Relaxed structures: ZrCo3Si2

In ZrCo3Si2, one Si atom in 12 was replaced by Ga, Ge or Sn. All runs used one cell of 36 atoms, in which the atoms and the lattice relaxed.

ZrCo3Si2 (P6/mmm), relaxed in HSE06:
{"group": "P6/mmm", "cell": {"a": 4.989, "c": 3.465}, "sites": [["Co", "3g", 0, 0.5, 0.5], ["Si", "2c", "1/3", "2/3", 0], ["Zr", "1a", 0, 0, 0]]}

ZrCo3Si2 (P6/mmm), relaxed in HISS:
{"group": "P6/mmm", "cell": {"a": 4.984, "c": 3.422}, "sites": [["Co", "3g", 0, 0.5, 0.5], ["Si", "2c", "1/3", "2/3", 0], ["Zr", "1a", 0, 0, 0]]}

Ga substituting for Si in ZrCo3Si2 (P6/mmm), 1 in 12, relaxed in r2SCAN:
{"group": "R32", "cell": {"a": 8.618, "c": 21.256}, "sites": [["Co", "18f", 0.0002, 0.1685, 0.5863], ["Co", "18f", 0.0012, 0.1668, 0.9161], ["Co", "18f", 0.0014, 0.1677, 0.7505], ["Ga", "3b", 0, 0, 0.5], ["Si", "3a", 0, 0, 0], ["Si", "6c", 0, 0, 0.167], ["Si", "6c", 0, 0, 0.3321], ["Si", "9d", 0, 0.3299, 0], ["Si", "9e", 0, 0.328, 0.5], ["Zr", "9d", 0, 0.6649, 0], ["Zr", "9e", 0, 0.662, 0.5]]}

Ga substituting for Si in ZrCo3Si2 (P6/mmm), 1 in 12, relaxed in PBEsol:
{"group": "R32", "cell": {"a": 8.572, "c": 21.299}, "sites": [["Co", "18f", 0.0002, 0.1683, 0.0862], ["Co", "18f", 0.0012, 0.1668, 0.4161], ["Co", "18f", 0.0014, 0.1678, 0.2505], ["Ga", "3a", 0, 0, 0], ["Si", "3b", 0, 0, 0.5], ["Si", "6c", 0, 0, 0.168], ["Si", "6c", 0, 0, 0.3331], ["Si", "9d", 0, 0.328, 0], ["Si", "9e", 0, 0.3302, 0.5], ["Zr", "9d", 0, 0.6622, 0], ["Zr", "9e", 0, 0.6651, 0.5]]}

Ga substituting for Si in ZrCo3Si2 (P6/mmm), 1 in 12, relaxed in HSE06:
{"group": "R32", "cell": {"a": 8.667, "c": 20.822}, "sites": [["Co", "18f", 0.0005, 0.1691, 0.0871], ["Co", "18f", 0.0011, 0.1664, 0.4154], ["Co", "18f", 0.0017, 0.1682, 0.2503], ["Ga", "3a", 0, 0, 0], ["Si", "3b", 0, 0, 0.5], ["Si", "6c", 0, 0, 0.1682], ["Si", "6c", 0, 0, 0.3324], ["Si", "9d", 0, 0.3257, 0], ["Si", "9e", 0, 0.3267, 0.5], ["Zr", "9d", 0, 0.6601, 0], ["Zr", "9e", 0, 0.663, 0.5]]}

Ga substituting for Si in ZrCo3Si2 (P6/mmm), 1 in 12, relaxed in HISS:
{"group": "R32", "cell": {"a": 8.667, "c": 20.525}, "sites": [["Co", "18f", 0.0008, 0.1659, 0.9147], ["Co", "18f", 0.001, 0.1694, 0.5876], ["Co", "18f", 0.0018, 0.1686, 0.7501], ["Ga", "3b", 0, 0, 0.5], ["Si", "3a", 0, 0, 0], ["Si", "6c", 0, 0, 0.1683], ["Si", "6c", 0, 0, 0.3315], ["Si", "9d", 0, 0.3237, 0], ["Si", "9e", 0, 0.324, 0.5], ["Zr", "9d", 0, 0.6615, 0], ["Zr", "9e", 0, 0.6593, 0.5]]}

Ge substituting for Si in ZrCo3Si2 (P6/mmm), 1 in 12, relaxed in r2SCAN:
{"group": "R32", "cell": {"a": 8.614, "c": 21.263}, "sites": [["Co", "18f", 0, 0.1683, 0.4149], ["Co", "18f", 0.0009, 0.1668, 0.9164], ["Co", "18f", 0.001, 0.1672, 0.7503], ["Ge", "3b", 0, 0, 0.5], ["Si", "3a", 0, 0, 0], ["Si", "6c", 0, 0, 0.1667], ["Si", "6c", 0, 0, 0.3326], ["Si", "9d", 0, 0.3316, 0], ["Si", "9e", 0, 0.3326, 0.5], ["Zr", "9d", 0, 0.666, 0], ["Zr", "9e", 0, 0.6638, 0.5]]}

Ge substituting for Si in ZrCo3Si2 (P6/mmm), 1 in 12, relaxed in PBEsol:
{"group": "R32", "cell": {"a": 8.569, "c": 21.304}, "sites": [["Co", "18f", 0, 0.1682, 0.4149], ["Co", "18f", 0.0009, 0.1668, 0.9164], ["Co", "18f", 0.001, 0.1672, 0.7503], ["Ge", "3b", 0, 0, 0.5], ["Si", "3a", 0, 0, 0], ["Si", "6c", 0, 0, 0.1667], ["Si", "6c", 0, 0, 0.3326], ["Si", "9d", 0, 0.3317, 0], ["Si", "9e", 0, 0.3327, 0.5], ["Zr", "9d", 0, 0.666, 0], ["Zr", "9e", 0, 0.6641, 0.5]]}

Ge substituting for Si in ZrCo3Si2 (P6/mmm), 1 in 12, relaxed in HSE06:
{"group": "R32", "cell": {"a": 8.657, "c": 20.845}, "sites": [["Co", "18f", 0.0001, 0.1682, 0.5857], ["Co", "18f", 0.0007, "1/6", 0.9162], ["Co", "18f", 0.0009, 0.1674, 0.7505], ["Ge", "3b", 0, 0, 0.5], ["Si", "3a", 0, 0, 0], ["Si", "6c", 0, 0, 0.1669], ["Si", "6c", 0, 0, 0.3321], ["Si", "9d", 0, 0.3307, 0], ["Si", "9e", 0, 0.3303, 0.5], ["Zr", "9d", 0, 0.6654, 0], ["Zr", "9e", 0, 0.6624, 0.5]]}

Ge substituting for Si in ZrCo3Si2 (P6/mmm), 1 in 12, relaxed in HISS:
{"group": "R32", "cell": {"a": 8.648, "c": 20.582}, "sites": [["Co", "18f", 0.0002, 0.1681, 0.0858], ["Co", "18f", 0.0006, 0.1666, 0.416], ["Co", "18f", 0.0008, 0.1674, 0.2505], ["Ge", "3a", 0, 0, 0], ["Si", "3b", 0, 0, 0.5], ["Si", "6c", 0, 0, 0.168], ["Si", "6c", 0, 0, 0.333], ["Si", "9d", 0, 0.3296, 0], ["Si", "9e", 0, 0.3301, 0.5], ["Zr", "9d", 0, 0.6621, 0], ["Zr", "9e", 0, 0.6651, 0.5]]}

Sn substituting for Si in ZrCo3Si2 (P6/mmm), 1 in 12, relaxed in r2SCAN:
{"group": "R32", "cell": {"a": 8.664, "c": 21.397}, "sites": [["Co", "18f", 0.0007, 0.1721, 0.5895], ["Co", "18f", 0.0021, 0.1663, 0.9153], ["Co", "18f", 0.0029, 0.1689, 0.7507], ["Si", "3a", 0, 0, 0], ["Si", "6c", 0, 0, 0.1676], ["Si", "6c", 0, 0, 0.331], ["Si", "9d", 0, 0.3234, 0], ["Si", "9e", 0, 0.3274, 0.5], ["Sn", "3b", 0, 0, 0.5], ["Zr", "9d", 0, 0.662, 0], ["Zr", "9e", 0, 0.6533, 0.5]]}

Sn substituting for Si in ZrCo3Si2 (P6/mmm), 1 in 12, relaxed in PBEsol:
{"group": "R32", "cell": {"a": 8.615, "c": 21.448}, "sites": [["Co", "18f", 0.0006, 0.1718, 0.5894], ["Co", "18f", 0.0021, 0.1664, 0.9154], ["Co", "18f", 0.0029, 0.1688, 0.7508], ["Si", "3a", 0, 0, 0], ["Si", "6c", 0, 0, 0.1674], ["Si", "6c", 0, 0, 0.331], ["Si", "9d", 0, 0.3242, 0], ["Si", "9e", 0, 0.3278, 0.5], ["Sn", "3b", 0, 0, 0.5], ["Zr", "9d", 0, 0.6624, 0], ["Zr", "9e", 0, 0.654, 0.5]]}

Sn substituting for Si in ZrCo3Si2 (P6/mmm), 1 in 12, relaxed in HSE06:
{"group": "R32", "cell": {"a": 8.715, "c": 20.945}, "sites": [["Co", "18f", 0.0014, 0.1724, 0.0905], ["Co", "18f", 0.0019, 0.1658, 0.4142], ["Co", "18f", 0.0033, 0.1697, 0.2503], ["Si", "3b", 0, 0, 0.5], ["Si", "6c", 0, 0, 0.1695], ["Si", "6c", 0, 0, 0.3313], ["Si", "9d", 0, 0.3242, 0], ["Si", "9e", 0, 0.3187, 0.5], ["Sn", "3a", 0, 0, 0], ["Zr", "9d", 0, 0.6504, 0], ["Zr", "9e", 0, 0.6591, 0.5]]}

Sn substituting for Si in ZrCo3Si2 (P6/mmm), 1 in 12, relaxed in HISS:
{"group": "R32", "cell": {"a": 8.712, "c": 20.652}, "sites": [["Co", "18f", 0.0013, 0.1653, 0.4134], ["Co", "18f", 0.0021, 0.1727, 0.091], ["Co", "18f", 0.0034, 0.1701, 0.2498], ["Si", "3b", 0, 0, 0.5], ["Si", "6c", 0, 0, 0.1698], ["Si", "6c", 0, 0, 0.3305], ["Si", "9d", 0, 0.3225, 0], ["Si", "9e", 0, 0.3152, 0.5], ["Sn", "3a", 0, 0, 0], ["Zr", "9d", 0, 0.6496, 0], ["Zr", "9e", 0, 0.6576, 0.5]]}
